Relaxed structures from a DFT study of Co on Si's site in Si2ON2 (Cmc21)

They can include metastable forms and reference structures, such as a clean host or a free molecule. Learned potentials proposed many of the starting structures, and made any amorphous part.

A periodic cell (CoN32O16Si31, charge +2), relaxed in DD-RSH-CAM:
80
Lattice="8.8846 -5.5009 0 -8.8846 -5.5009 0 0 -5.5009 -9.712" pbc="T T T"
Si -2.911 -12.888 -9.709
Si -1.548 -10.206 -9.702
Si 7.004 -10.169 -9.695
O 4.523 -12.646 -9.566
O -0.271 -15.237 -9.462
O -4.489 -12.546 -9.539
O 0.026 -9.947 -9.492
N 2.511 -8.994 -8.952
N 2.62 -14.327 -8.872
N -1.982 -11.685 -8.93
N 1.999 -11.712 -8.949
N 6.889 -11.665 -8.924
N -2.408 -8.932 -8.933
N 6.2 -8.908 -8.928
N 1.981 -6.322 -8.89
Si -1.556 -11.832 -7.272
Si 1.585 -11.847 -7.279
Si -2.79 -9.076 -7.268
Si 2.857 -9.102 -7.262
Si -1.591 -6.297 -7.259
Si -5.925 -9.067 -7.181
Si 5.964 -9.047 -7.23
Si 1.579 -6.356 -7.19
O 0.017 -12.142 -7.105
O -4.371 -9.374 -7.08
O 0 -6.554 -7.122
O 4.412 -9.348 -6.959
N -2.463 -13.064 -6.501
N 2.489 -13.088 -6.508
N -6.86 -10.342 -6.524
N -1.914 -10.328 -6.507
N 1.952 -10.347 -6.53
N 6.898 -10.305 -6.519
N -2.435 -7.575 -6.508
N 2.463 -7.607 -6.497
Si 1.587 -10.196 -4.868
Si -5.996 -7.448 -4.858
Si 2.902 -7.432 -4.857
Si -1.568 -4.677 -4.855
Si 1.584 -4.694 -4.852
Si -1.544 -10.171 -4.842
Si -2.848 -7.425 -4.849
Si 6.046 -7.418 -4.837
O -4.428 -7.178 -4.652
O 0.014 -4.434 -4.681
O 0.029 -9.902 -4.609
O 4.467 -7.162 -4.631
N -1.956 -11.66 -4.075
N 1.954 -11.722 -4.145
N -6.415 -8.941 -4.101
N -2.443 -8.917 -4.085
N 2.509 -8.938 -4.126
N 6.464 -8.911 -4.082
N -1.974 -6.166 -4.085
N 1.991 -6.189 -4.101
Si 2.987 -9.021 -2.511
Si -7.306 -6.397 -2.51
Si -2.891 -9.037 -2.446
Si -1.566 -6.332 -2.427
Si 1.571 -6.349 -2.448
Si 7.31 -6.293 -2.42
Si -2.78 -3.574 -2.423
Si 2.857 -3.613 -2.45
O 0.019 -11.931 -2.18
O -4.457 -9.31 -2.226
O 4.516 -9.327 -2.2
O 0.007 -6.64 -2.233
N 2.122 -10.376 -1.826
N -6.462 -7.616 -1.67
N 2.49 -7.603 -1.675
N 6.514 -7.591 -1.65
N 1.987 -4.866 -1.669
N -1.935 -4.84 -1.651
N -2.067 -10.323 -1.649
N -2.475 -7.569 -1.647
Si 2.962 -7.345 -0.043
Si 1.584 -4.724 -0.01
Co -7.376 -4.649 -0.026
Si -2.793 -1.966 -0.004
Si 2.897 -2.043 -0.033

A periodic cell (CoN32O16Si31, charge +1), relaxed in DD-RSH-CAM:
80
Lattice="8.8846 -5.5009 0 -8.8846 -5.5009 0 0 -5.5009 -9.712" pbc="T T T"
Co -7.327 -10.158 -9.684
Si -1.567 -10.192 -9.709
O -0.041 -15.31 -9.456
O -4.432 -12.655 -9.52
O 4.46 -12.682 -9.52
O 0.011 -9.931 -9.516
N 2.556 -14.456 -8.957
N -6.895 -11.673 -8.961
N -2.481 -14.425 -8.941
N -1.971 -11.68 -8.939
N 2 -11.681 -8.942
N 6.908 -11.677 -8.944
N -2.439 -8.929 -8.94
N 2.456 -8.911 -8.942
Si -1.563 -11.824 -7.279
Si 1.588 -11.825 -7.279
Si -2.832 -9.077 -7.28
Si 2.865 -9.07 -7.277
Si 6.019 -9.063 -7.271
Si -1.584 -6.317 -7.278
Si 1.567 -6.314 -7.253
Si -5.98 -9.095 -7.24
O 0.016 -12.092 -7.089
O -4.413 -9.35 -7.08
O 4.44 -9.32 -7.087
O 0 -6.57 -7.102
N -2.448 -13.078 -6.512
N 2.472 -13.092 -6.521
N -6.89 -10.334 -6.508
N -1.96 -10.333 -6.511
N 1.997 -10.337 -6.509
N 6.894 -10.33 -6.516
N -2.447 -7.583 -6.516
N 2.451 -7.577 -6.514
Si -1.565 -10.189 -4.851
Si -6.001 -7.439 -4.851
Si -2.849 -7.436 -4.854
Si 6.028 -7.435 -4.853
Si -1.579 -4.685 -4.856
Si 1.586 -10.187 -4.847
Si 2.872 -7.432 -4.85
Si 1.574 -4.684 -4.844
O -4.429 -7.182 -4.662
O 4.447 -7.182 -4.661
O 0.001 -4.425 -4.666
O 0.013 -9.939 -4.645
N -1.98 -11.677 -4.083
N 2.006 -11.675 -4.07
N -6.423 -8.928 -4.091
N -2.441 -8.925 -4.089
N 2.462 -8.927 -4.075
N 6.436 -8.925 -4.085
N -1.98 -6.174 -4.088
N 1.991 -6.175 -4.086
Si -2.852 -9.064 -2.434
Si 2.9 -9.049 -2.425
Si -7.31 -6.366 -2.424
Si -1.575 -6.32 -2.429
Si 1.572 -6.32 -2.432
Si 7.306 -6.323 -2.428
Si -2.841 -3.573 -2.426
Si 2.882 -3.594 -2.438
O 0.004 -12.066 -2.217
O -4.428 -9.334 -2.234
O 4.461 -9.321 -2.22
O 0.003 -6.581 -2.232
N -1.982 -10.331 -1.662
N -6.422 -7.607 -1.667
N -2.449 -7.58 -1.659
N 2.454 -7.583 -1.659
N 6.444 -7.585 -1.657
N -1.976 -4.833 -1.655
N 2.003 -4.842 -1.657
N 2.046 -10.366 -1.635
Si -2.849 -7.425 -0.002
Si 2.891 -7.401 -0.026
Si 1.582 -4.685 -0.003
Si 7.25 -4.686 -0.003
Si 2.901 -1.956 -0.031
Si -2.841 -1.946 0

A periodic cell (CoN32O16Si31, charge -1, atomic moments summing to 3.8 μB), relaxed in DD-RSH-CAM:
80
Lattice="8.8846 -5.5009 0 -8.8846 -5.5009 0 0 -5.5009 -9.712" pbc="T T T"
Si -2.915 -12.924 -9.711
Si 2.923 -12.931 -9.701
Si -1.58 -10.188 -9.705
Si 1.591 -10.208 -9.708
Co -7.378 -10.123 -9.694
Si 7.218 -10.138 -9.694
Si -2.841 -7.416 -9.709
Si 2.832 -7.447 -9.706
O -4.479 -12.618 -9.552
O 4.49 -12.555 -9.558
O -0.19 -15.167 -9.451
O 0.005 -9.945 -9.517
N -2.636 -14.432 -8.942
N 2.654 -14.375 -8.897
N -2.002 -11.679 -8.942
N 1.99 -11.692 -8.945
N 6.921 -11.667 -8.935
N 2.499 -8.972 -8.949
N -2.458 -8.919 -8.934
N 1.947 -6.277 -8.908
Si -1.568 -11.827 -7.287
Si 1.591 -11.849 -7.287
Si -5.957 -9.068 -7.266
Si -2.836 -9.062 -7.261
Si 2.841 -9.082 -7.272
Si 5.97 -9.059 -7.265
Si -1.564 -6.292 -7.276
Si 1.586 -6.332 -7.281
O 0.006 -12.106 -7.103
O -4.389 -9.334 -6.959
O 4.41 -9.323 -6.986
O 0.001 -6.531 -7.012
N -2.461 -13.071 -6.513
N 2.472 -13.09 -6.5
N -6.858 -10.34 -6.517
N -1.938 -10.325 -6.519
N 1.967 -10.349 -6.521
N 6.874 -10.313 -6.511
N -2.433 -7.565 -6.511
N 2.432 -7.603 -6.499
Si -1.559 -10.183 -4.852
Si 1.595 -10.205 -4.85
Si -6.018 -7.454 -4.853
Si -2.855 -7.432 -4.854
Si 2.87 -7.448 -4.86
Si 6.026 -7.425 -4.852
Si -1.575 -4.678 -4.858
Si 1.592 -4.702 -4.867
O -4.434 -7.197 -4.654
O 4.449 -7.168 -4.666
O 0.008 -4.443 -4.679
O 0.016 -9.934 -4.649
N -1.991 -11.663 -4.084
N 1.971 -11.715 -4.12
N -6.428 -8.945 -4.088
N -2.435 -8.918 -4.086
N 2.488 -8.937 -4.114
N 6.451 -8.911 -4.083
N -1.992 -6.164 -4.081
N 1.992 -6.189 -4.085
Si -2.871 -9.07 -2.431
Si 2.865 -9.095 -2.443
Si -7.305 -6.324 -2.449
Si -1.576 -6.324 -2.421
Si 1.593 -6.346 -2.422
Si 7.309 -6.316 -2.422
Si -2.851 -3.565 -2.424
Si 2.849 -3.578 -2.426
O -0.005 -12.096 -2.253
O -4.45 -9.319 -2.25
O 4.459 -9.314 -2.245
O 0.004 -6.58 -2.243
N 1.973 -10.343 -1.789
N -2.032 -10.344 -1.656
N -6.457 -7.605 -1.662
N -2.462 -7.582 -1.654
N 2.475 -7.598 -1.655
N 6.457 -7.589 -1.651
N 1.991 -4.852 -1.659
N -1.981 -4.832 -1.654

A periodic cell (CoN32O16Si31, charge -2, atomic moments summing to 2.8 μB), relaxed in DD-RSH-CAM:
80
Lattice="8.8846 -5.5009 0 -8.8846 -5.5009 0 0 -5.5009 -9.712" pbc="T T T"
Si -2.951 -12.913 -9.705
Si 2.94 -12.944 -9.708
Si -1.582 -10.184 -9.698
Si 1.598 -10.226 -9.71
Si 7.207 -10.106 -9.663
Si 2.796 -7.456 -9.703
Si -2.838 -7.399 -9.705
O -4.509 -12.589 -9.56
O 4.503 -12.505 -9.589
O 0.006 -9.958 -9.514
O -0.268 -15.078 -9.332
N 1.987 -11.709 -8.954
N 2.528 -9.012 -8.959
N -2.018 -11.673 -8.936
N 6.916 -11.658 -8.921
N -6.139 -8.862 -8.902
N -2.456 -8.909 -8.929
N 6.163 -8.927 -8.941
N 1.863 -6.374 -8.904
Si 1.596 -11.868 -7.296
Si -1.567 -11.826 -7.286
Si -5.939 -9.079 -7.293
Si -2.832 -9.055 -7.254
Si 2.831 -9.088 -7.275
Si 5.948 -9.052 -7.259
Si -1.559 -6.277 -7.268
Si 1.573 -6.339 -7.297
O 0.005 -12.107 -7.107
O -4.372 -9.338 -6.925
O 4.396 -9.319 -6.949
O -0.009 -6.514 -6.946
N -2.463 -13.066 -6.509
N 2.473 -13.106 -6.507
N -6.836 -10.353 -6.524
N 1.965 -10.364 -6.53
N -1.927 -10.32 -6.516
N 6.854 -10.304 -6.502
N -2.428 -7.558 -6.504
N 2.42 -7.613 -6.499
Si 1.61 -10.217 -4.852
Si -6.018 -7.473 -4.866
Si 2.874 -7.455 -4.872
Si -2.852 -7.429 -4.85
Si -1.571 -4.672 -4.858
Si 1.601 -4.715 -4.883
Si -1.547 -10.177 -4.848
Si 6.031 -7.414 -4.846
O 0.028 -9.931 -4.654
O -4.433 -7.207 -4.654
O 4.454 -7.158 -4.67
O 0.014 -4.449 -4.685
N -1.991 -11.651 -4.075
N 1.962 -11.742 -4.148
N -6.419 -8.963 -4.096
N -2.419 -8.91 -4.078
N 2.515 -8.946 -4.136
N 6.47 -8.897 -4.078
N -2 -6.154 -4.074
N 1.991 -6.2 -4.093
Si 2.872 -9.103 -2.453
Si -7.292 -6.324 -2.461
Si -2.865 -9.069 -2.422
Si 1.599 -6.355 -2.428
Si -1.578 -6.322 -2.414
Si 7.325 -6.305 -2.41
Si -2.838 -3.552 -2.419
Si 2.85 -3.586 -2.431
O 0.002 -12.114 -2.272
O -4.445 -9.331 -2.258
O 4.478 -9.295 -2.254
O 0.002 -6.582 -2.249
N 1.993 -10.352 -1.874
N -6.457 -7.62 -1.672
N 2.494 -7.591 -1.674
N 1.987 -4.858 -1.666
N -2.022 -10.335 -1.642
N -2.477 -7.572 -1.648
N 6.474 -7.581 -1.644
N -1.974 -4.825 -1.649
Co -7.407 -4.615 -0.001

A periodic cell (CoN32O16Si31, charge -3, atomic moments summing to 2.3 μB), relaxed in DD-RSH-CAM:
80
Lattice="8.8846 -5.5009 0 -8.8846 -5.5009 0 0 -5.5009 -9.712" pbc="T T T"
Co 1.14 -15.64 -9.709
Si 2.847 -12.978 -9.702
Si 2.829 -7.428 -9.702
O -4.454 -12.667 -9.561
O 4.423 -12.632 -9.579
Si 7.476 -10.161 -9.607
O 0 -9.925 -9.542
N -2.487 -14.409 -8.961
N -1.995 -11.665 -8.96
N 1.965 -11.682 -8.96
N 6.868 -11.703 -9.006
N 2.513 -8.983 -8.968
N -2.476 -8.918 -8.973
N 2.478 -14.366 -8.9
N 1.928 -6.323 -8.904
O 8.516 -10.23 -8.28
Si -1.351 -6.102 -7.416
Si -1.582 -11.787 -7.298
Si 1.591 -11.839 -7.296
Si -6.004 -9.069 -7.321
Si 2.881 -9.075 -7.297
Si 6.037 -9.056 -7.294
Si -2.83 -8.973 -7.287
Si 1.603 -6.342 -7.296
O -0.003 -12.047 -7.103
O -4.404 -9.262 -7.055
O 4.458 -9.312 -7.089
O 0.068 -6.703 -6.872
N -2.381 -7.49 -6.569
N 2.445 -13.091 -6.505
N -2.453 -13.048 -6.525
N -6.817 -10.36 -6.502
N -1.97 -10.288 -6.537
N 2.01 -10.345 -6.528
N 6.816 -10.318 -6.456
N 2.506 -7.601 -6.51
Si -1.558 -10.16 -4.874
Si 1.613 -10.203 -4.858
Si -6.004 -7.456 -4.872
Si 2.887 -7.451 -4.871
Si -2.821 -7.402 -4.929
Si 6.041 -7.415 -4.861
Si -1.578 -4.676 -4.859
Si 1.605 -4.704 -4.88
O 0.027 -9.937 -4.683
O -4.418 -7.192 -4.689
O 4.465 -7.16 -4.652
O 0.017 -4.436 -4.674
N 1.981 -11.72 -4.131
N -1.98 -11.648 -4.105
N -6.413 -8.944 -4.092
N -2.421 -8.891 -4.109
N 2.499 -8.933 -4.121
N 6.452 -8.9 -4.084
N -1.989 -6.154 -4.079
N 2.001 -6.191 -4.091
Si -2.832 -9.074 -2.437
Si 2.821 -9.107 -2.43
Si -7.318 -6.306 -2.45
Si -1.581 -6.308 -2.433
Si 1.597 -6.328 -2.433
Si 7.3 -6.292 -2.422
Si -2.882 -3.553 -2.437
Si 2.872 -3.557 -2.43
O -0.018 -12.153 -2.282
O -4.427 -9.302 -2.265
O 4.43 -9.328 -2.253
O 0.004 -6.547 -2.244
N 1.893 -10.319 -1.826
N -1.99 -10.325 -1.665
N -6.44 -7.586 -1.674
N -2.445 -7.569 -1.671
N 2.451 -7.587 -1.675
N 6.406 -7.571 -1.69
N -1.994 -4.816 -1.671
N 1.998 -4.832 -1.673
Si -2.883 -7.443 -0.013
Si -1.59 -4.668 -0.01
Si 1.592 -4.696 -0.006
Si -2.894 -1.915 -0.026

A periodic cell (CoN32O16Si31, charge -4, atomic moments summing to 2.8 μB), relaxed in DD-RSH-CAM:
80
Lattice="8.8846 -5.5009 0 -8.8846 -5.5009 0 0 -5.5009 -9.712" pbc="T T T"
Si -2.88 -12.983 -9.708
Si -1.605 -10.176 -9.711
Si 2.808 -7.415 -9.71
O -4.464 -12.699 -9.558
O 4.465 -12.593 -9.587
Si -1.2 -15.614 -9.54
O -0.009 -9.951 -9.538
N -2.015 -11.671 -8.954
N 1.982 -11.68 -8.973
N 6.956 -11.688 -8.991
N 2.483 -8.973 -8.983
N -2.474 -8.911 -8.969
N -2.451 -14.421 -8.925
N 2.535 -14.361 -8.92
N 1.895 -6.305 -8.921
O -0.37 -4.767 -7.986
Si -1.319 -6.064 -7.378
Si -1.589 -11.805 -7.297
Si 1.591 -11.836 -7.311
Si -5.993 -9.074 -7.332
Si 2.861 -9.054 -7.314
Si 6.024 -9.08 -7.285
Si -2.826 -8.976 -7.283
Si 1.547 -6.322 -7.31
O -0.002 -12.057 -7.118
O 4.432 -9.293 -7.11
O -4.4 -9.287 -7.046
O 0.06 -6.784 -6.796
N -2.4 -7.504 -6.558
N -2.45 -13.067 -6.517
N 2.452 -13.088 -6.526
N -6.817 -10.356 -6.51
N -1.965 -10.3 -6.542
N 1.992 -10.333 -6.547
N 2.507 -7.576 -6.536
N 6.689 -10.367 -6.393
Si -1.567 -10.161 -4.874
Si 1.604 -10.193 -4.873
Si -6.02 -7.455 -4.888
Si -2.839 -7.411 -4.929
Si 2.888 -7.437 -4.898
Si 6.047 -7.422 -4.86
Si 1.58 -4.706 -4.897
Si -1.617 -4.695 -4.842
O 0.021 -9.917 -4.685
O -4.439 -7.195 -4.685
O 4.466 -7.157 -4.66
O -0.011 -4.463 -4.689
N 1.965 -11.716 -4.162
N -1.963 -11.664 -4.13
N -6.451 -8.937 -4.107
N -2.448 -8.899 -4.12
N 2.509 -8.924 -4.149
N 6.459 -8.898 -4.066
N -2.009 -6.172 -4.055
N 1.997 -6.187 -4.102
Si 2.854 -9.095 -2.458
Si -7.316 -6.293 -2.471
Si -2.852 -9.099 -2.44
Si -1.592 -6.332 -2.416
Si 1.594 -6.332 -2.443
Si 7.294 -6.268 -2.429
Si -2.853 -3.542 -2.419
Si 2.844 -3.546 -2.446
O -0.013 -12.118 -2.32
O -4.462 -9.273 -2.285
O 4.457 -9.296 -2.259
O 0.003 -6.561 -2.248
N 1.976 -10.331 -1.865
N -2.062 -10.351 -1.711
N -6.462 -7.582 -1.683
N -2.458 -7.588 -1.661
N 2.477 -7.576 -1.69
N 6.453 -7.577 -1.675
N -1.992 -4.829 -1.661
N 1.978 -4.829 -1.686
Co 1.162 -10.083 -0.047
Si 2.893 -7.464 -0.003
Si 1.582 -4.699 -0.018
Si -2.834 -1.871 -0.012

A periodic cell (CoN32O16Si31, charge -5, atomic moments summing to 2.5 μB), relaxed in DD-RSH-CAM:
80
Lattice="8.8846 -5.5009 0 -8.8846 -5.5009 0 0 -5.5009 -9.712" pbc="T T T"
Co 1.052 -15.56 -9.708
Si -2.867 -13.001 -9.702
Si 2.884 -12.974 -9.697
Si -1.601 -10.174 -9.71
Si 1.596 -10.186 -9.711
Si 2.814 -7.386 -9.685
Si -2.827 -7.345 -9.693
O -4.444 -12.699 -9.568
O 4.465 -12.591 -9.587
O -0.006 -9.954 -9.544
N -2.467 -14.464 -8.951
N -2.006 -11.675 -8.961
N 1.995 -11.669 -8.96
N 6.939 -11.642 -8.954
N 2.493 -8.959 -8.978
N -2.465 -8.902 -8.968
N 2.536 -14.37 -8.908
N 1.921 -6.275 -8.923
O -0.003 -5.093 -7.704
Si -1.28 -6.174 -7.353
Si 1.309 -6.194 -7.374
Si -1.582 -11.814 -7.304
Si 1.604 -11.819 -7.299
Si -5.997 -9.087 -7.317
Si 6.011 -9.107 -7.317
Si -2.837 -8.984 -7.286
Si 2.84 -8.994 -7.293
O 0.005 -12.05 -7.114
O 4.419 -9.296 -7.091
O -4.398 -9.297 -7.048
O 0.001 -7.114 -6.807
N -2.466 -7.504 -6.56
N 2.479 -7.525 -6.55
N -2.446 -13.081 -6.535
N 2.463 -13.075 -6.516
N -6.749 -10.361 -6.455
N -1.968 -10.306 -6.548
N 1.987 -10.312 -6.54
N 6.754 -10.363 -6.44
Si -1.57 -10.166 -4.883
Si 1.607 -10.171 -4.867
Si -6.027 -7.436 -4.875
Si -2.854 -7.404 -4.93
Si 2.864 -7.408 -4.933
Si 6.029 -7.427 -4.881
Si -1.598 -4.685 -4.868
Si 1.608 -4.691 -4.884
O 0.011 -9.93 -4.677
O -4.442 -7.189 -4.66
O 4.457 -7.156 -4.67
O 0.003 -4.462 -4.683
N -1.996 -11.659 -4.135
N 1.99 -11.685 -4.149
N -6.457 -8.909 -4.081
N -2.45 -8.897 -4.129
N 2.491 -8.89 -4.145
N 6.458 -8.898 -4.075
N -2.009 -6.161 -4.07
N 2.009 -6.164 -4.078
Si -2.863 -9.07 -2.461
Si 2.828 -9.072 -2.454
Si 7.32 -6.298 -2.451
O -0.004 -12.188 -2.448
Si -7.318 -6.268 -2.449
Si -1.591 -6.317 -2.426
Si 1.603 -6.314 -2.431
Si -2.865 -3.529 -2.422
Si 2.84 -3.519 -2.426
O -4.46 -9.28 -2.281
O 4.444 -9.279 -2.265
O 0.002 -6.523 -2.256
N 1.927 -10.29 -1.867
N -2.041 -10.342 -1.747
N -6.445 -7.554 -1.668
N -2.459 -7.579 -1.674
N 2.484 -7.551 -1.678
N 6.453 -7.566 -1.661
N -2.003 -4.819 -1.663
N 1.983 -4.809 -1.671
Si -1.221 -10.148 -0.11

A periodic cell (CoN32O16Si31, charge +1, atomic moments summing to 2.5 μB), relaxed in DD-RSH-CAM:
80
Lattice="8.8846 -5.5009 0 -8.8846 -5.5009 0 0 -5.5009 -9.712" pbc="T T T"
Co 1.429 -15.581 -9.705
Si -2.894 -12.901 -9.703
Si 2.909 -12.935 -9.707
Si -1.571 -10.185 -9.695
Si 7.159 -10.138 -9.679
Si -2.847 -7.432 -9.708
O 4.473 -12.616 -9.564
O -4.479 -12.56 -9.534
O 0.01 -9.926 -9.506
O -0.221 -15.2 -9.388
N 1.987 -11.699 -8.954
N -2.657 -14.414 -8.935
N 2.591 -14.394 -8.908
N -6.897 -11.775 -8.911
N -1.993 -11.671 -8.929
N 6.884 -11.664 -8.937
N 2.479 -8.966 -8.948
N -2.448 -8.918 -8.932
Si 1.572 -11.854 -7.295
Si -1.573 -11.824 -7.272
Si -5.954 -9.063 -7.269
Si -2.827 -9.065 -7.263
Si 2.854 -9.102 -7.266
Si 5.976 -9.056 -7.251
Si -1.591 -6.296 -7.285
Si 1.576 -6.337 -7.192
O 0 -12.116 -7.094
O 0.003 -6.566 -7.131
O -4.393 -9.341 -7.005
O 4.413 -9.337 -6.986
N -2.471 -13.068 -6.504
N 2.474 -13.089 -6.52
N -6.856 -10.341 -6.521
N -1.941 -10.324 -6.506
N 1.954 -10.35 -6.532
N 6.892 -10.314 -6.515
N -2.428 -7.569 -6.506
N 2.452 -7.606 -6.5
Si 1.572 -10.205 -4.876
Si -5.996 -7.453 -4.881
Si -2.849 -7.423 -4.851
Si 2.882 -7.439 -4.853
Si -1.569 -4.678 -4.857
Si 1.59 -4.691 -4.86
Si -1.568 -10.176 -4.843
Si 6.035 -7.427 -4.842
O -4.431 -7.175 -4.653
O 0.016 -4.435 -4.68
O 0.012 -9.924 -4.619
O 4.451 -7.186 -4.636
N -1.982 -11.663 -4.074
N 1.97 -11.716 -4.137
N -6.418 -8.934 -4.098
N -2.444 -8.911 -4.081
N 2.475 -8.945 -4.113
N 6.458 -8.914 -4.079
N -1.98 -6.161 -4.08
N 1.988 -6.188 -4.094
Si 2.956 -9.016 -2.491
Si -7.326 -6.41 -2.512
Si -2.873 -9.049 -2.43
Si -1.576 -6.322 -2.42
Si 1.571 -6.338 -2.436
Si 7.279 -6.29 -2.412
Si -2.808 -3.571 -2.421
Si 2.861 -3.608 -2.449
O -0.001 -11.981 -2.204
O 4.486 -9.351 -2.224
O -4.453 -9.304 -2.231
O 0.001 -6.607 -2.233
N 2.072 -10.377 -1.779
N -6.456 -7.604 -1.668
N 2.457 -7.608 -1.667
N 6.467 -7.587 -1.651
N 1.983 -4.85 -1.665
N -2.04 -10.32 -1.642
N -2.478 -7.565 -1.647
N -1.958 -4.832 -1.646
Si 1.574 -4.723 -0.003
Si 2.902 -2.028 -0.03

A periodic cell (CoN32O16Si31, atomic moments summing to 1.5 μB), relaxed in DD-RSH-CAM:
80
Lattice="8.8846 -5.5009 0 -8.8846 -5.5009 0 0 -5.5009 -9.712" pbc="T T T"
Si 2.929 -12.957 -9.707
Si -2.918 -12.909 -9.698
Si -1.572 -10.191 -9.688
Si 7.177 -10.12 -9.653
Si -2.846 -7.425 -9.705
O 4.487 -12.559 -9.598
O -4.495 -12.536 -9.545
O 0.014 -9.939 -9.504
O -0.286 -15.128 -9.274
N 1.988 -11.715 -8.958
N 2.5 -8.985 -8.955
N -1.996 -11.682 -8.927
N 6.879 -11.666 -8.932
N -6.188 -8.893 -8.91
N -2.456 -8.923 -8.928
N 6.149 -8.927 -8.943
N 1.941 -6.33 -8.914
Si 1.582 -11.87 -7.3
Si -1.565 -11.832 -7.273
Si -5.934 -9.073 -7.292
Si -2.825 -9.068 -7.253
Si 2.845 -9.102 -7.266
Si 5.959 -9.058 -7.255
Si -1.586 -6.292 -7.289
Si 1.572 -6.337 -7.216
O 0.006 -12.122 -7.091
O -0.003 -6.57 -7.096
O -4.377 -9.349 -6.947
O 4.401 -9.333 -6.949
N -2.467 -13.073 -6.504
N 2.482 -13.101 -6.521
N -6.841 -10.353 -6.527
N 1.954 -10.359 -6.535
N -1.927 -10.328 -6.505
N 6.877 -10.315 -6.511
N -2.422 -7.57 -6.501
N 2.438 -7.611 -6.499
Si 1.586 -10.219 -4.874
Si -5.997 -7.469 -4.886
Si 2.882 -7.449 -4.861
Si -1.568 -4.684 -4.86
Si 1.599 -4.704 -4.874
Si -1.557 -10.181 -4.84
Si -2.846 -7.43 -4.849
Si 6.039 -7.429 -4.84
O 0.019 -4.449 -4.688
O 0.023 -9.932 -4.621
O -4.429 -7.189 -4.649
O 4.455 -7.188 -4.644
N -1.983 -11.664 -4.068
N 1.962 -11.74 -4.149
N 2.488 -8.952 -4.12
N -6.416 -8.949 -4.099
N -2.431 -8.915 -4.075
N 6.47 -8.915 -4.077
N -1.983 -6.164 -4.074
N 1.991 -6.198 -4.096
Si 2.951 -9.035 -2.486
Si -7.311 -6.403 -2.507
Si -2.864 -9.062 -2.421
Si 1.581 -6.35 -2.434
Si -1.574 -6.328 -2.414
Si 7.294 -6.292 -2.402
Si -2.804 -3.571 -2.418
Si 2.864 -3.614 -2.449
O 0.006 -12.017 -2.229
O -4.447 -9.322 -2.239
O 4.495 -9.344 -2.235
O 0.004 -6.608 -2.238
N 2.052 -10.372 -1.83
N -6.447 -7.616 -1.676
N 2.48 -7.605 -1.679
N 1.982 -4.856 -1.669
N -2.029 -10.325 -1.632
N -2.48 -7.569 -1.643
N 6.481 -7.593 -1.645
N -1.957 -4.836 -1.641
Co 1.418 -10.081 -0.006
Si 1.584 -4.738 -0.002
Si 2.885 -2.022 -0.028

A periodic cell (CoN32O16Si31, atomic moments summing to 3.1 μB), relaxed in DD-RSH-CAM:
80
Lattice="8.8846 -5.5009 0 -8.8846 -5.5009 0 0 -5.5009 -9.712" pbc="T T T"
Si -2.908 -12.923 -9.71
Si 2.932 -12.922 -9.695
Si -1.572 -10.196 -9.695
Si 1.59 -10.207 -9.703
Si 7.178 -10.147 -9.707
Si 2.844 -7.454 -9.692
Si -2.833 -7.428 -9.705
O -4.474 -12.605 -9.564
O 4.496 -12.56 -9.573
Co -7.407 -10.109 -9.608
O -0.205 -15.166 -9.546
O 0.01 -9.936 -9.505
N 2.669 -14.375 -8.898
N -1.991 -11.688 -8.938
N 1.992 -11.694 -8.948
N 6.921 -11.669 -8.941
N 2.507 -8.973 -8.948
N -2.462 -8.929 -8.935
N 6.243 -8.934 -8.939
N 1.958 -6.274 -8.912
Si 1.584 -11.855 -7.29
Si -1.567 -11.837 -7.283
Si -5.942 -9.069 -7.258
Si -2.826 -9.067 -7.26
Si 2.846 -9.087 -7.271
Si 5.968 -9.066 -7.26
Si -1.565 -6.296 -7.279
Si 1.584 -6.331 -7.277
O 0.006 -12.128 -7.097
O -4.381 -9.34 -6.95
O 4.409 -9.335 -6.968
O 0.002 -6.539 -7.037
N -2.471 -13.076 -6.512
N 2.482 -13.086 -6.507
N -6.864 -10.334 -6.521
N -1.928 -10.33 -6.519
N 1.953 -10.348 -6.527
N 6.882 -10.316 -6.515
N -2.429 -7.568 -6.513
N 2.432 -7.603 -6.502
Si -1.568 -10.185 -4.852
Si 1.577 -10.204 -4.87
Si -6.003 -7.453 -4.865
Si -2.852 -7.429 -4.858
Si 2.861 -7.434 -4.867
Si 6.018 -7.437 -4.852
Si -1.573 -4.684 -4.861
Si 1.584 -4.692 -4.872
O 0.006 -4.432 -4.67
O 0.009 -9.934 -4.618
O -4.431 -7.177 -4.646
O 4.438 -7.191 -4.644
N -1.996 -11.673 -4.088
N 1.972 -11.709 -4.122
N -6.435 -8.931 -4.089
N -2.448 -8.922 -4.091
N 2.462 -8.935 -4.103
N 6.444 -8.923 -4.082
N -1.982 -6.169 -4.08
N 1.99 -6.179 -4.086
Si 2.935 -9.018 -2.475
Si -7.329 -6.395 -2.486
Si -2.886 -9.057 -2.439
Si -1.57 -6.333 -2.421
Si 1.584 -6.328 -2.428
Si 7.272 -6.303 -2.426
Si -2.82 -3.581 -2.422
Si 2.848 -3.58 -2.434
O -0.015 -11.986 -2.237
O 4.475 -9.355 -2.227
O -4.462 -9.3 -2.244
O 0.009 -6.602 -2.234
N 2.035 -10.356 -1.766
N -2.081 -10.346 -1.659
N -6.455 -7.59 -1.658
N -2.461 -7.583 -1.653
N 2.48 -7.589 -1.659
N 6.468 -7.6 -1.653
N 1.98 -4.839 -1.659
N -1.964 -4.842 -1.648
